Cs6KRbBr4I4 (C2/m)

This crystal was built from Cs3RbBr2I2 (R-3m; itself made from CsI by substitution) by replacing 50% of the Rb by K in an ordered pattern.

We optimised the atoms and lattice with plane-wave PBEsol in our DFT code, keeping the symmetry. We then ran the hybrid HSE06@PBE (GPAW) on the result. For comparison we relaxed it with the machine-learned potential SevenNet-0+D3(BJ).

Computing times, on virtual CPUs of a shared Intel Xeon (Granite Rapids) server
Method | k-points | One run
PBEsol (our DFT code) | 5×3×5 | 3.9 min on 2 CPUs
r2SCAN+D3(BJ)-ATM (our DFT code) | 5×3×5 | 3.8 min on 2 CPUs
HSE06@PBE (GPAW) | 3×2×3 | not given
SevenNet-0+D3(BJ) | n/a | under 1 s on 1 CPU
One run is the wall time to compute the 16-atom cell from scratch, at fixed geometry with those k-points, plus any analysis of its bands, orbitals and charges, which differs between methods.

Spin-orbit coupling is left out of the properties listed below, though the crystal holds I. The formation energy's elemental references include the Br2 molecule and the I2 molecule.

The crystal is monoclinic (C2/m). Its primitive cell in POSCAR format:
Cs6KRbBr4I4
1.0
5.1308 0 0
0 -8.8873 0.0006
-2.5654 -1.48 -16.965
Br K Rb I Cs
4 1 1 4 6
Direct
0.4491 0.1781 0.8981
0.948 0.69 0.8959
0.5509 0.8219 0.1019
0.052 0.31 0.1041
0 0 0
0.5 0.5 0
0.6804 0.4422 0.3608
0.1815 0.9372 0.363
0.3196 0.5578 0.6392
0.8185 0.0628 0.637
0.8887 0.3692 0.7774
0.3873 0.8722 0.7747
0.1113 0.6308 0.2226
0.6127 0.1278 0.2253
0.2494 0.2512 0.4988
0.7506 0.7488 0.5012

Property | Method and value
Band gap (eV) | PBEsol gives 3.80, HSE06@PBE gives 4.83
Formation energy (eV/atom) | PBEsol gives −1.781, SevenNet-0+D3(BJ) gives −1.913
Volume per atom (Å³) | PBEsol gives 48.35, SevenNet-0+D3(BJ) gives 49.16
Bulk modulus (GPa) | SevenNet-0+D3(BJ) gives 16
Harmonic-mean electron mass (m_e) | PBEsol gives 0.357

In PBEsol the gap is direct in this ordered cell; the valence edge is mainly I p.

At 0 K, SevenNet-0+D3(BJ) finds a vibration that is very soft or unstable.